Relaxed structures: SrGa2O4

In SrGa2O4, every Sr atom was replaced by Ca or Ba. Each began in the structure of SrGa2O4, and the atoms and the lattice relaxed within its symmetry.

SrGa2O4 (P21), relaxed in vdW-DF2 (VASP):
{"group": "P2_1", "cell": {"a": 5.493, "b": 9.24, "c": 8.678, "beta": 93.9}, "sites": [["Ga", "2a", 0.1954, 0.8226, 0.3247], ["Ga", "2a", 0.223, 0.8236, 0.7183], ["Ga", "2a", 0.2723, 0.1523, 0.2026], ["Ga", "2a", 0.2933, 0.1649, 0.8084], ["O", "2a", 0.0596, 0.7029, 0.8549], ["O", "2a", 0.0861, 0.0121, 0.7331], ["O", "2a", 0.0951, 0.7594, 0.5207], ["O", "2a", 0.1164, 0.3423, 0.7887], ["O", "2a", 0.3484, 0.0049, 0.3493], ["O", "2a", 0.3763, 0.0893, 0.0106], ["O", "2a", 0.395, 0.6666, 0.2713], ["O", "2a", 0.4303, 0.3302, 0.2636], ["Sr", "2a", 0.2002, 0.4976, 0.0348], ["Sr", "2a", 0.2465, 0.489, 0.4877]]}

CaGa2O4 (P21), relaxed in PBEsol (our DFT code):
{"group": "P2_1", "cell": {"a": 5.254, "b": 8.796, "c": 8.161, "beta": 95.08}, "sites": [["Ca", "2a", 0.208, 0.5018, 0.0372], ["Ca", "2a", 0.2559, 0.4963, 0.4704], ["Ga", "2a", 0.1933, 0.8246, 0.3267], ["Ga", "2a", 0.2183, 0.8215, 0.7251], ["Ga", "2a", 0.2755, 0.1505, 0.2072], ["Ga", "2a", 0.2907, 0.166, 0.8135], ["O", "2a", 0.0601, 0.696, 0.8654], ["O", "2a", 0.0681, 0.0114, 0.7405], ["O", "2a", 0.0829, 0.751, 0.5221], ["O", "2a", 0.1144, 0.3478, 0.8027], ["O", "2a", 0.362, 0.0055, 0.3646], ["O", "2a", 0.3974, 0.0822, 0.0165], ["O", "2a", 0.399, 0.6657, 0.2741], ["O", "2a", 0.4292, 0.3372, 0.2621]]}

CaGa2O4 (P21), relaxed in HSE06 (our DFT code):
{"group": "P2_1", "cell": {"a": 5.248, "b": 8.886, "c": 8.31, "beta": 95.41}, "sites": [["Ca", "2a", 0.2098, 0.5054, 0.0325], ["Ca", "2a", 0.2643, 0.503, 0.4611], ["Ga", "2a", 0.2008, 0.8274, 0.321], ["Ga", "2a", 0.2133, 0.8203, 0.7179], ["Ga", "2a", 0.2809, 0.1513, 0.2064], ["Ga", "2a", 0.2838, 0.1634, 0.8164], ["O", "2a", 0.0624, 0.6868, 0.8472], ["O", "2a", 0.0677, 0.0075, 0.7434], ["O", "2a", 0.0902, 0.7592, 0.5129], ["O", "2a", 0.0958, 0.3374, 0.8179], ["O", "2a", 0.372, 0.0052, 0.3572], ["O", "2a", 0.3921, 0.0852, 0.0167], ["O", "2a", 0.4097, 0.6701, 0.2719], ["O", "2a", 0.4339, 0.3353, 0.2611]]}

BaGa2O4 (P21), relaxed in PBEsol (our DFT code):
{"group": "P2_1", "cell": {"a": 5.376, "b": 9.216, "c": 8.812, "beta": 92.43}, "sites": [["Ba", "2a", 0.1977, 0.4949, 0.0304], ["Ba", "2a", 0.2439, 0.49, 0.4989], ["Ga", "2a", 0.2008, 0.8215, 0.3191], ["Ga", "2a", 0.2321, 0.8256, 0.7075], ["Ga", "2a", 0.263, 0.1548, 0.2001], ["Ga", "2a", 0.2885, 0.1623, 0.8076], ["O", "2a", 0.0716, 0.7008, 0.8337], ["O", "2a", 0.1024, 0.0104, 0.7269], ["O", "2a", 0.1072, 0.3315, 0.7847], ["O", "2a", 0.1171, 0.77, 0.5147], ["O", "2a", 0.3382, 0.0037, 0.33], ["O", "2a", 0.3456, 0.0997, 0.0067], ["O", "2a", 0.397, 0.669, 0.265], ["O", "2a", 0.4254, 0.3236, 0.2651]]}

BaGa2O4 (P21), relaxed in vdW-DF2 (VASP):
{"group": "P2_1", "cell": {"a": 5.554, "b": 9.528, "c": 9.047, "beta": 92.45}, "sites": [["Ba", "2a", 0.2023, 0.4953, 0.0283], ["Ba", "2a", 0.2434, 0.4905, 0.498], ["Ga", "2a", 0.2051, 0.8226, 0.3184], ["Ga", "2a", 0.2339, 0.8252, 0.7079], ["Ga", "2a", 0.2628, 0.155, 0.2005], ["Ga", "2a", 0.2858, 0.1622, 0.8072], ["O", "2a", 0.0716, 0.6992, 0.8313], ["O", "2a", 0.1035, 0.3304, 0.7848], ["O", "2a", 0.1038, 0.009, 0.7283], ["O", "2a", 0.1212, 0.7707, 0.5141], ["O", "2a", 0.3411, 0.0043, 0.3301], ["O", "2a", 0.3439, 0.0996, 0.007], ["O", "2a", 0.4, 0.6703, 0.2643], ["O", "2a", 0.4248, 0.3233, 0.2641]]}

BaGa2O4 (P21), relaxed in HSE06 (our DFT code):
{"group": "P2_1", "cell": {"a": 5.403, "b": 9.271, "c": 8.879, "beta": 92.51}, "sites": [["Ba", "2a", 0.203, 0.4968, 0.0274], ["Ba", "2a", 0.2446, 0.4917, 0.4968], ["Ga", "2a", 0.2059, 0.822, 0.3177], ["Ga", "2a", 0.2308, 0.8246, 0.7062], ["Ga", "2a", 0.2653, 0.1549, 0.2001], ["Ga", "2a", 0.2847, 0.1615, 0.8078], ["O", "2a", 0.0693, 0.696, 0.8244], ["O", "2a", 0.0975, 0.3267, 0.7875], ["O", "2a", 0.1043, 0.0076, 0.731], ["O", "2a", 0.1245, 0.7749, 0.5123], ["O", "2a", 0.3443, 0.1065, 0.0066], ["O", "2a", 0.3454, 0.0019, 0.3234], ["O", "2a", 0.405, 0.6718, 0.2661], ["O", "2a", 0.4296, 0.3208, 0.2648]]}

BaGa2O4 (P21), held on the lattice of SrGa2O4, relaxed in r2SCAN (our DFT code):
{"group": "P2_1", "cell": {"a": 5.316, "b": 8.984, "c": 8.495, "beta": 93.76}, "sites": [["Ba", "2a", 0.1856, 0.4912, 0.0373], ["Ba", "2a", 0.2548, 0.4853, 0.5096], ["Ga", "2a", 0.1839, 0.8177, 0.3237], ["Ga", "2a", 0.2281, 0.8277, 0.7104], ["Ga", "2a", 0.257, 0.1546, 0.2024], ["Ga", "2a", 0.3005, 0.1625, 0.809], ["O", "2a", 0.0679, 0.7167, 0.8531], ["O", "2a", 0.0953, 0.7595, 0.52], ["O", "2a", 0.1053, 0.017, 0.7167], ["O", "2a", 0.125, 0.3357, 0.7849], ["O", "2a", 0.301, 0.0066, 0.3453], ["O", "2a", 0.3524, 0.0892, 0.011], ["O", "2a", 0.3917, 0.6717, 0.2683], ["O", "2a", 0.4291, 0.3222, 0.2709]]}

BaGa2O4 (P21), held on the lattice of SrGa2O4, relaxed in PBEsol (our DFT code):
{"group": "P2_1", "cell": {"a": 5.316, "b": 8.957, "c": 8.453, "beta": 93.78}, "sites": [["Ba", "2a", 0.1844, 0.4918, 0.0377], ["Ba", "2a", 0.2533, 0.4846, 0.5083], ["Ga", "2a", 0.1834, 0.8177, 0.3244], ["Ga", "2a", 0.2275, 0.8279, 0.7122], ["Ga", "2a", 0.2579, 0.1543, 0.2025], ["Ga", "2a", 0.3012, 0.1632, 0.8092], ["O", "2a", 0.0662, 0.7181, 0.8575], ["O", "2a", 0.0918, 0.7572, 0.5215], ["O", "2a", 0.1015, 0.018, 0.7165], ["O", "2a", 0.1277, 0.3385, 0.7839], ["O", "2a", 0.3035, 0.0071, 0.3488], ["O", "2a", 0.3551, 0.0855, 0.0111], ["O", "2a", 0.3895, 0.6694, 0.2687], ["O", "2a", 0.4284, 0.3244, 0.27]]}

BaGa2O4 (P21), held on the lattice of SrGa2O4, relaxed in HSE06 (our DFT code):
{"group": "P2_1", "cell": {"a": 5.322, "b": 9.034, "c": 8.552, "beta": 93.89}, "sites": [["Ba", "2a", 0.1874, 0.492, 0.0357], ["Ba", "2a", 0.2516, 0.4859, 0.5057], ["Ga", "2a", 0.1875, 0.8187, 0.323], ["Ga", "2a", 0.2281, 0.8269, 0.711], ["Ga", "2a", 0.2601, 0.1545, 0.2012], ["Ga", "2a", 0.2991, 0.1628, 0.8082], ["O", "2a", 0.0673, 0.7134, 0.8494], ["O", "2a", 0.1022, 0.7616, 0.5189], ["O", "2a", 0.1052, 0.0151, 0.7201], ["O", "2a", 0.1227, 0.335, 0.7841], ["O", "2a", 0.312, 0.0053, 0.3406], ["O", "2a", 0.353, 0.0926, 0.0097], ["O", "2a", 0.3918, 0.6715, 0.267], ["O", "2a", 0.4291, 0.3224, 0.2687]]}
